Relaxed structures: Ta2Mo2S5Se3

In Ta2Mo2S5Se3, one Ta atom in 6 (next to 3 S and 3 Se) was replaced by Sc, Nb or Sb. All runs used one cell of 36 atoms, in which the atoms and the lattice relaxed.

Sc substituting for Ta (next to 3 S and 3 Se) in Ta2Mo2S5Se3 (P3m1), 1 in 6, relaxed in r2SCAN+D3(BJ):
{"group": "P31m", "cell": {"a": 5.742, "c": 25.001}, "sites": [["Mo", "3c", 0, 0.6666, 0.6321], ["Mo", "3c", 0, 0.6666, 0.127], ["S", "1a", 0, 0, 0.1867], ["S", "1a", 0, 0, 0.6917], ["S", "2b", "1/3", "2/3", 0.1866], ["S", "2b", "1/3", "2/3", 0.6917], ["S", "3c", 0, 0.6469, 0.3066], ["S", "3c", 0, 0.6667, 0.8128], ["S", "3c", 0, 0.6667, 0.937], ["Sc", "1a", 0, 0, 0.364], ["Se", "1a", 0, 0, 0.0605], ["Se", "1a", 0, 0, 0.5656], ["Se", "2b", "1/3", "2/3", 0.0605], ["Se", "2b", "1/3", "2/3", 0.5656], ["Se", "3c", 0, 0.6601, 0.4377], ["Ta", "1a", 0, 0, 0.8748], ["Ta", "2b", "1/3", "2/3", 0.369], ["Ta", "2b", "1/3", "2/3", 0.8748]]}

Sc substituting for Ta (next to 3 S and 3 Se) in Ta2Mo2S5Se3 (P3m1), 1 in 6, relaxed in rVV10:
{"group": "P31m", "cell": {"a": 5.823, "c": 25.172}, "sites": [["Mo", "3c", 0, 0.3334, 0.1273], ["Mo", "3c", 0, 0.3334, 0.6325], ["S", "1a", 0, 0, 0.1873], ["S", "1a", 0, 0, 0.6925], ["S", "2b", "1/3", "2/3", 0.1872], ["S", "2b", "1/3", "2/3", 0.6925], ["S", "3c", 0, 0.3333, 0.9375], ["S", "3c", 0, 0.3333, 0.8123], ["S", "3c", 0, 0.3527, 0.306], ["Sc", "1a", 0, 0, 0.3626], ["Se", "1a", 0, 0, 0.0597], ["Se", "1a", 0, 0, 0.565], ["Se", "2b", "1/3", "2/3", 0.0597], ["Se", "2b", "1/3", "2/3", 0.565], ["Se", "3c", 0, 0.3381, 0.4384], ["Ta", "1a", 0, 0, 0.8748], ["Ta", "2b", "1/3", "2/3", 0.3689], ["Ta", "2b", "1/3", "2/3", 0.8748]]}

Nb substituting for Ta (next to 3 S and 3 Se) in Ta2Mo2S5Se3 (P3m1), 1 in 6, relaxed in r2SCAN+D3(BJ):
{"group": "P31m", "cell": {"a": 5.707, "c": 25.035}, "sites": [["Mo", "3c", 0, 0.3333, 0.1272], ["Mo", "3c", 0, 0.3333, 0.6317], ["Nb", "1a", 0, 0, 0.3688], ["S", "1a", 0, 0, 0.1869], ["S", "1a", 0, 0, 0.6915], ["S", "2b", "1/3", "2/3", 0.1869], ["S", "2b", "1/3", "2/3", 0.6915], ["S", "3c", 0, "1/3", 0.8125], ["S", "3c", 0, "1/3", 0.937], ["S", "3c", 0, 0.3348, 0.307], ["Se", "1a", 0, 0, 0.0605], ["Se", "1a", 0, 0, 0.565], ["Se", "2b", "1/3", "2/3", 0.0605], ["Se", "2b", "1/3", "2/3", 0.565], ["Se", "3c", 0, 0.3344, 0.4377], ["Ta", "1a", 0, 0, 0.8747], ["Ta", "2b", "1/3", "2/3", 0.3682], ["Ta", "2b", "1/3", "2/3", 0.8747]]}

Nb substituting for Ta (next to 3 S and 3 Se) in Ta2Mo2S5Se3 (P3m1), 1 in 6, relaxed in rVV10:
{"group": "P31m", "cell": {"a": 5.789, "c": 25.221}, "sites": [["Mo", "3c", 0, 0.3333, 0.1272], ["Mo", "3c", 0, 0.3333, 0.6323], ["Nb", "1a", 0, 0, 0.3685], ["S", "1a", 0, 0, 0.1873], ["S", "1a", 0, 0, 0.6924], ["S", "2b", "1/3", "2/3", 0.1873], ["S", "2b", "1/3", "2/3", 0.6924], ["S", "3c", 0, 0.3333, 0.812], ["S", "3c", 0, 0.3333, 0.9374], ["S", "3c", 0, 0.3346, 0.3064], ["Se", "1a", 0, 0, 0.0596], ["Se", "1a", 0, 0, 0.5646], ["Se", "2b", "1/3", "2/3", 0.0596], ["Se", "2b", "1/3", "2/3", 0.5646], ["Se", "3c", 0, 0.3343, 0.4383], ["Ta", "1a", 0, 0, 0.8746], ["Ta", "2b", "1/3", "2/3", 0.3678], ["Ta", "2b", "1/3", "2/3", 0.8746]]}

Sb substituting for Ta (next to 3 S and 3 Se) in Ta2Mo2S5Se3 (P3m1), 1 in 6, relaxed in r2SCAN+D3(BJ):
{"group": "P31m", "cell": {"a": 5.755, "c": 25.073}, "sites": [["Mo", "3c", 0, 0.3332, 0.8734], ["Mo", "3c", 0, 0.3333, 0.3675], ["S", "1a", 0, 0, 0.308], ["S", "1a", 0, 0, 0.814], ["S", "2b", "1/3", "2/3", 0.308], ["S", "2b", "1/3", "2/3", 0.8142], ["S", "3c", 0, 0.3333, 0.1868], ["S", "3c", 0, 0.3333, 0.0632], ["S", "3c", 0, 0.3655, 0.6956], ["Sb", "1a", 0, 0, 0.6329], ["Se", "1a", 0, 0, 0.4338], ["Se", "1a", 0, 0, 0.9398], ["Se", "2b", "1/3", "2/3", 0.4336], ["Se", "2b", "1/3", "2/3", 0.9398], ["Se", "3c", 0, 0.3604, 0.5607], ["Ta", "1a", 0, 0, 0.1251], ["Ta", "2b", "1/3", "2/3", 0.1251], ["Ta", "2b", "1/3", "2/3", 0.6318]]}

Sb substituting for Ta (next to 3 S and 3 Se) in Ta2Mo2S5Se3 (P3m1), 1 in 6, relaxed in rVV10:
{"group": "P31m", "cell": {"a": 5.849, "c": 25.222}, "sites": [["Mo", "3c", 0, 0.3332, 0.8735], ["Mo", "3c", 0, 0.3333, 0.3667], ["S", "1a", 0, 0, 0.307], ["S", "1a", 0, 0, 0.8136], ["S", "2b", "1/3", "2/3", 0.3069], ["S", "2b", "1/3", "2/3", 0.814], ["S", "3c", 0, 0.3333, 0.1872], ["S", "3c", 0, 0.3333, 0.0627], ["S", "3c", 0, 0.3705, 0.6968], ["Sb", "1a", 0, 0, 0.6324], ["Se", "1a", 0, 0, 0.4341], ["Se", "1a", 0, 0, 0.9408], ["Se", "2b", "1/3", "2/3", 0.4338], ["Se", "2b", "1/3", "2/3", 0.9408], ["Se", "3c", 0, 0.3637, 0.56], ["Ta", "1a", 0, 0, 0.1251], ["Ta", "2b", "1/3", "2/3", 0.1251], ["Ta", "2b", "1/3", "2/3", 0.6327]]}
